Relaxed structures: Cs2CaCd2S4

One point defect at a time was put into Cs2CaCd2S4: S vacancy (3-fold site); Cd vacancy; Cu interstitial. The perfect cell has 36 atoms. Its lattice was held, and the atoms relaxed.

Cs2CaCd2S4 (C2/m), relaxed in r2SCAN+rVV10:
{"group": "C2/m", "cell": {"a": 15.877, "b": 4.209, "c": 8.067, "beta": 107.81}, "sites": [["Ca", "2a", 0, 0, 0], ["Cd", "4i", 0.1681, 0.5, 0.9762], ["Cs", "4i", 0.1273, 0, 0.5433], ["S", "4i", 0.0164, 0.5, 0.7737], ["S", "4i", 0.2023, 0, 0.1687]]}

A neutral S vacancy (3-fold site) in Cs2CaCd2S4 (C2/m), 36-atom cell, relaxed in r2SCAN:
35
Lattice="-5.5421 2.1189 -7.7414 -8.0259 -6.3565 0.0146 -2.4838 8.4753 7.7559" pbc="T T T"
Cd -8.385 -0.102 -7.57
S -6.42 0.022 -6.035
Cs -8.728 2.112 -4.213
Cs -8.648 -2.081 -4.125
Cs -12.852 0.051 -3.477
Cs -4.908 2.106 -3.499
S -7.166 -0.021 -1.707
S -15.123 2.181 -1.668
S -7.136 4.262 -1.723
S -10.762 6.358 -1.353
S -10.856 -2.116 -1.258
S -2.895 -0.012 -1.27
S -10.766 2.133 -1.325
Cd -5.303 -0.058 -0.089
Ca -0.253 -0.025 -0.129
Cd -13.225 2.532 -0.078
Cd -5.25 4.328 -0.137
Cd -13.26 5.9 -0.062
Ca -7.98 -2.179 0.031
Ca -8.073 2.158 -0.031
Ca -8.03 6.395 -0.021
Cd -10.78 0.059 0.171
Cd -2.803 2.138 0.201
Cd -10.957 4.263 0.222
S -5.169 6.544 1.247
S -5.215 -2.308 1.262
S -5.195 2.139 1.299
S -8.842 -0.004 1.724
S -0.842 2.067 1.721
S -8.964 4.263 1.711
Cs -3.119 4.259 3.531
Cs -11.119 2.074 3.58
Cs -7.288 2.133 4.173
Cs -7.313 6.3 4.239
S -9.605 4.171 6.082

A neutral S vacancy (3-fold site) in Cs2CaCd2S4 (C2/m), 36-atom cell, relaxed in PBEsol (doubtful: it relaxed to a cell whose proportions differ from the given one's by over 8%):
35
Lattice="-5.4592 2.0923 -7.6108 -7.9013 -6.2764 0.0111 -2.4418 8.3681 7.6214" pbc="T T T"
Cd -8.253 -0.095 -7.444
S -6.31 0.022 -5.908
Cs -8.585 2.085 -4.159
Cs -8.507 -2.055 -4.076
Cs -12.663 0.05 -3.407
Cs -4.846 2.08 -3.423
S -7.068 -0.02 -1.704
S -14.899 2.15 -1.673
S -7.037 4.208 -1.721
S -10.593 6.277 -1.358
S -10.681 -2.09 -1.269
S -2.849 -0.012 -1.276
S -10.596 2.106 -1.331
Cd -5.227 -0.06 -0.083
Ca -0.241 -0.024 -0.123
Cd -13.026 2.498 -0.079
Cd -5.172 4.273 -0.131
Cd -13.059 5.836 -0.065
Ca -7.864 -2.152 0.023
Ca -7.944 2.13 -0.031
Ca -7.905 6.314 -0.022
Cd -10.609 0.055 0.162
Cd -2.756 2.108 0.193
Cd -10.776 4.207 0.208
S -5.094 6.465 1.248
S -5.139 -2.284 1.265
S -5.12 2.112 1.303
S -8.691 -0.004 1.715
S -0.817 2.041 1.716
S -8.812 4.209 1.705
Cs -10.934 2.047 3.499
Cs -3.06 4.207 3.455
Cs -7.185 2.105 4.12
Cs -7.208 6.22 4.181
S -9.463 4.121 5.944

A neutral S vacancy (3-fold site) in Cs2CaCd2S4 (C2/m), 36-atom cell, relaxed in r2SCAN+rVV10:
35
Lattice="-5.4832 2.1047 -7.6712 -7.9385 -6.314 0.013 -2.4553 8.4186 7.6842" pbc="T T T"
Cd -8.291 -0.101 -7.498
S -6.335 0.021 -5.961
Cs -8.639 2.095 -4.18
Cs -8.567 -2.077 -4.1
Cs -4.826 2.092 -3.483
Cs -12.707 0.053 -3.445
S -7.099 -0.018 -1.717
S -14.968 2.162 -1.677
S -7.066 4.231 -1.735
S -10.647 6.31 -1.351
S -10.724 -2.101 -1.265
S -2.86 -0.015 -1.278
S -10.653 2.125 -1.325
Cd -5.252 -0.061 -0.089
Ca -0.242 -0.025 -0.128
Cd -13.097 2.53 -0.062
Cd -5.194 4.298 -0.14
Ca -7.903 -2.162 0.022
Ca -7.974 2.143 -0.032
Cd -13.13 5.854 -0.045
Ca -7.934 6.351 -0.022
Cd -10.663 0.062 0.17
Cd -2.77 2.12 0.199
Cd -10.824 4.233 0.224
S -5.167 -2.296 1.27
S -5.15 2.126 1.302
S -5.128 6.501 1.251
S -8.733 -0.002 1.725
S -0.82 2.053 1.724
S -8.844 4.233 1.716
Cs -11.012 2.067 3.54
Cs -3.095 4.235 3.49
Cs -7.204 2.119 4.146
Cs -7.23 6.256 4.205
S -9.508 4.147 6.003

A neutral Cd vacancy in Cs2CaCd2S4 (C2/m), 36-atom cell, spin-polarized, relaxed in r2SCAN:
35
Lattice="-5.5421 2.1189 -7.7414 -8.0259 -6.3565 0.0146 -2.4838 8.4753 7.7559" pbc="T T T"
Ca -13.509 -4.221 -7.669
Cd -8.323 0.018 -7.618
S -6.421 0.007 -6.018
Cs -8.74 -2.178 -4.274
Cs -8.779 2.101 -4.202
Cs -12.849 0.011 -3.501
Cs -4.911 2.122 -3.511
S -7.192 4.247 -1.753
S -7.227 -0.013 -1.726
S -15.142 2.149 -1.657
S -10.871 -2.158 -1.291
S -2.875 0.041 -1.296
S -10.831 2.08 -1.226
S -10.786 6.371 -1.231
Cd -5.306 0.013 -0.156
Cd -5.286 4.254 -0.181
Ca -8.174 2.141 -0.079
Cd -13.137 2.259 -0.107
Cd -13.096 6.179 -0.139
Ca -8.087 6.38 -0.054
Ca -7.968 -2.168 0.017
Cd -10.793 -0.034 0.158
Cd -2.793 2.124 0.193
S -5.209 -2.136 1.257
S -5.231 2.139 1.296
S -5.21 6.359 1.281
S -13.44 4.236 1.431
S -8.853 -0.017 1.722
S -0.88 2.136 1.747
S -8.808 4.253 1.736
Cs -11.19 2.159 3.512
Cs -3.192 4.276 3.56
Cs -7.246 2.079 4.285
Cs -7.309 6.383 4.262
S -9.57 4.214 6.073

A neutral Cd vacancy in Cs2CaCd2S4 (C2/m), 36-atom cell, spin-polarized, relaxed in PBEsol (doubtful: it relaxed to a cell whose proportions differ from the given one's by over 8%):
35
Lattice="-5.4592 2.0923 -7.6108 -7.9013 -6.2764 0.0111 -2.4418 8.3681 7.6214" pbc="T T T"
Ca -13.327 -4.18 -7.555
Cd -8.197 0.017 -7.5
S -6.33 0.009 -5.884
Cs -8.561 -2.19 -4.264
Cs -8.643 2.058 -4.138
Cs -12.663 0.017 -3.421
Cs -4.849 2.091 -3.434
S -7.137 -0.001 -1.71
S -14.938 2.107 -1.656
S -7.091 4.198 -1.741
S -10.695 -2.135 -1.305
S -2.816 0.041 -1.304
S -10.671 2.062 -1.239
S -10.631 6.284 -1.235
Cd -5.226 0.013 -0.159
Cd -5.211 4.201 -0.158
Cd -12.952 2.23 -0.123
Cd -12.915 6.106 -0.145
Ca -7.852 -2.134 0.009
Ca -8.053 2.15 -0.037
Ca -7.974 6.271 -0.01
Cd -10.615 -0.034 0.131
Cd -2.741 2.097 0.188
S -5.14 -2.113 1.254
S -5.135 2.106 1.299
S -5.112 6.292 1.277
S -13.26 4.181 1.411
S -8.711 -0.02 1.711
S -0.851 2.108 1.745
S -8.546 4.197 1.769
Cs -10.975 2.17 3.377
Cs -3.139 4.233 3.494
Cs -7.148 2.068 4.2
Cs -7.19 6.284 4.191
S -9.451 4.159 5.942

A neutral Cd vacancy in Cs2CaCd2S4 (C2/m), 36-atom cell, spin-polarized, relaxed in r2SCAN+rVV10:
35
Lattice="-5.4832 2.1047 -7.6712 -7.9385 -6.314 0.013 -2.4553 8.4186 7.6842" pbc="T T T"
Ca -13.38 -4.194 -7.605
Cd -8.228 0.002 -7.545
S -6.34 0.004 -5.936
Cs -8.655 -2.163 -4.237
Cs -8.695 2.087 -4.169
Cs -12.697 0.016 -3.467
Cs -4.853 2.105 -3.467
S -7.118 4.223 -1.76
S -7.157 -0.016 -1.733
S -14.991 2.138 -1.668
S -10.73 -2.139 -1.295
S -2.824 0.033 -1.296
S -10.701 2.091 -1.226
S -10.656 6.302 -1.227
Cd -5.248 0.005 -0.16
Cd -5.219 4.231 -0.19
Ca -8.064 2.131 -0.072
Cd -12.999 2.253 -0.114
Cd -12.961 6.132 -0.142
Ca -7.89 -2.154 0.014
Ca -7.983 6.338 -0.047
Cd -10.669 -0.02 0.156
Cd -2.764 2.108 0.196
S -5.159 -2.128 1.26
S -5.191 2.126 1.292
S -5.165 6.321 1.28
S -13.294 4.207 1.437
S -8.741 -0.014 1.725
S -8.74 4.226 1.721
S -0.864 2.121 1.757
Cs -11.08 2.143 3.472
Cs -3.165 4.251 3.522
Cs -7.167 2.07 4.238
Cs -7.221 6.332 4.222
S -9.479 4.184 5.991

A neutral Cu interstitial in Cs2CaCd2S4 (C2/m), 36-atom cell, relaxed in r2SCAN:
37
Lattice="-5.5421 2.1189 -7.7414 -8.0259 -6.3565 0.0146 -2.4838 8.4753 7.7559" pbc="T T T"
S -10.979 -0.311 -6.15
Cu -12.147 -2.27 -6.039
S -6.438 0.024 -6.032
Cs -8.681 -2.123 -4.113
Cs -8.734 2.057 -4.094
Cs -4.878 2.046 -3.384
Cs -12.918 0.034 -3.314
S -7.169 -4.211 -1.723
S -15.181 2.116 -1.694
S -7.169 4.224 -1.654
S -7.106 -0.02 -1.606
S -2.615 0.1 -1.447
S -10.745 6.387 -1.3
S -10.83 -2.094 -1.177
S -10.889 2.166 -1.17
Cd -13.319 2.168 -0.071
Cd -5.25 4.231 -0.089
Cd -5.15 -0.187 -0.042
Ca -8.028 6.386 0.04
Ca -8.034 -2.09 0.07
Ca -7.959 2.104 0.086
Cd -2.744 2.06 0.149
Cd -2.864 -1.978 0.183
Cd -10.759 4.305 0.238
Cd -10.779 0.032 0.272
S -5.114 2.077 1.334
S -5.182 6.381 1.347
S -13.264 4.358 1.351
S -8.848 0.005 1.81
S -0.813 2.062 1.821
S -8.834 4.264 1.781
Cs -11.125 2.157 3.511
Cs -3.132 4.236 3.559
Cs -7.296 2.103 4.215
Cs -7.308 6.447 4.166
Cd -7.572 4.371 7.311
Ca -2.531 8.426 7.659

A neutral Cu interstitial in Cs2CaCd2S4 (C2/m), 36-atom cell, relaxed in PBEsol (doubtful: it relaxed to a cell whose proportions differ from the given one's by over 8%):
37
Lattice="-5.4592 2.0923 -7.6108 -7.9013 -6.2764 0.0111 -2.4418 8.3681 7.6214" pbc="T T T"
Cd -8.268 0.089 -7.421
S -10.76 -0.271 -6.066
Cu -11.937 -2.213 -5.924
S -6.324 0.02 -5.893
Cs -8.538 -2.095 -4.061
Cs -8.583 2.043 -4.043
Cs -12.717 0.035 -3.256
Cs -4.809 2.026 -3.313
S -7.086 -4.168 -1.715
S -14.967 2.093 -1.691
S -7.066 4.173 -1.655
S -7.02 -0.015 -1.618
S -2.623 0.061 -1.404
S -10.556 6.298 -1.325
S -10.657 -2.073 -1.197
S -10.713 2.133 -1.192
Cd -5.088 -0.152 -0.052
Cd -13.115 2.143 -0.076
Cd -5.169 4.178 -0.086
Ca -7.892 6.301 0.04
Ca -7.91 -2.063 0.056
Ca -7.845 2.081 0.076
Cd -2.699 2.041 0.156
Cd -10.591 4.247 0.222
Cd -10.608 0.029 0.254
S -5.047 2.056 1.345
S -5.103 6.302 1.349
S -13.055 4.309 1.352
S -8.697 0.003 1.795
S -0.792 2.05 1.826
S -8.691 4.207 1.772
Cs -10.958 2.126 3.446
Cs -3.064 4.189 3.478
Cs -7.201 2.066 4.146
Cs -7.21 6.36 4.102
Cd -7.447 4.291 7.158
Ca -2.489 8.319 7.552

A neutral Cu interstitial in Cs2CaCd2S4 (C2/m), 36-atom cell, relaxed in r2SCAN+rVV10:
37
Lattice="-5.4832 2.1047 -7.6712 -7.9385 -6.314 0.013 -2.4553 8.4186 7.6842" pbc="T T T"
S -10.851 -0.299 -6.075
Cu -12.013 -2.251 -5.953
S -6.353 0.029 -5.955
Cs -8.582 -2.111 -4.084
Cs -8.657 2.036 -4.071
Cs -4.829 2.03 -3.352
Cs -12.779 0.041 -3.28
S -7.096 -4.184 -1.72
S -15.027 2.11 -1.701
S -7.111 4.198 -1.666
S -7.048 -0.024 -1.615
S -2.587 0.097 -1.456
S -10.612 6.347 -1.305
S -10.709 -2.083 -1.197
S -10.752 2.152 -1.177
Cd -13.172 2.157 -0.079
Cd -5.201 4.201 -0.099
Cd -5.102 -0.19 -0.049
Ca -7.932 6.347 0.041
Ca -7.953 -2.084 0.066
Cd -2.723 2.045 0.143
Ca -7.878 2.088 0.079
Cd -2.825 -1.965 0.183
Cd -10.632 4.279 0.24
Cd -10.657 0.025 0.264
S -5.078 2.06 1.33
S -5.134 6.338 1.343
S -13.116 4.323 1.358
S -8.739 -0.003 1.81
S -0.82 2.049 1.827
S -8.716 4.236 1.784
Cs -11.004 2.141 3.466
Cs -3.11 4.206 3.515
Cs -7.214 6.405 4.143
Cs -7.204 2.092 4.185
Cd -7.484 4.342 7.25
Ca -2.497 8.377 7.595
